Crystal record: BaCaCd4As4 (Cmmm)

This crystal was modelled from BaMg2Bi2 (I4/mmm) by replacing 50% of the Ba by Ca in an ordered pattern, then replacing Bi by As, then replacing Mg by Cd.

Method
The geometry is from r2SCAN (VASP, 520 eV cutoff) under symmetry constraints. Values from PBEsol (VASP) and the machine-learned potential SevenNet-0 follow a separate relaxation.

Computing times, on virtual CPUs of a shared Intel Xeon server
Method | k-points | One run
r2SCAN (VASP) | 6×6×6 | 3.6 min on 12 CPUs
PBEsol (VASP) | 6×6×6 | 4.1 min on 2 CPUs
SCAN (VASP) | 6×6×6 | 3.8 min on 12 CPUs
CAM-B3LYP (VASP) | 3×3×3 | 5.1 min on 16 CPUs
HSE06 (VASP) | 3×3×3 | 4.7 min on 16 CPUs
SevenNet-0 | n/a | under 1 s on 1 CPU
One run is the wall time to compute the 10-atom cell from scratch, at fixed geometry with those k-points, plus any analysis of its bands, orbitals and charges, which differs between methods.

A machine-learned potential finds that this structure, once disturbed, distorts and gains at least 21 meV per atom. Optical values are for the mean permittivity over polarisations, from direct transitions, broadened by 0.1 eV or more, and lack excitons, local fields and phonons. They have a k-mesh of their own (8×8×8), which can leave them a few per cent off. The onset of absorption is not the band gap. In tests on known crystals, it was typically 23% too low in PBEsol and 8% too low in r2SCAN.

Structure
The crystal is orthorhombic (Cmmm). Its primitive cell in extended XYZ format, in Å:
10
Lattice="-4.2718 4.2718 0 -4.2901 -4.2901 0 2.1451 2.1451 6.9554" pbc="T T T"
Cd -4.268 2.123 3.478
Cd -0.004 2.149 3.478
Cd -2.123 4.268 3.478
Cd -2.149 0.004 3.478
Ca 0 0 0
Ba -4.281 -0.009 0
As 0 0 5.247
As -4.281 -0.009 5.282
As -2.136 2.136 1.674
As -2.145 -2.145 1.709

Properties
Property | r2SCAN | PBEsol | SevenNet-0
Band gap (eV) | 0.13 | 0.00 | n/a
Formation energy (eV/atom) | −0.623 | −0.497 | −0.523
Volume per atom (Å³) | 25.49 | 24.36 | 26.16
Onset of strong absorption (10 per μm), in eV | 1.54 | n/a | n/a

The r2SCAN gap is so narrow that the bands may be crossed or inverted. CAM-B3LYP typically makes a semiconductor's gap 2.5 eV too wide. The hybrid CAM-B3LYP in the program VASP disagrees on the band gap, giving 2.25 eV. AK13 in the program VASP disagrees on the band gap, giving 0.76 eV.

Stability
At 0 K, SevenNet-0 finds it unstable against strain.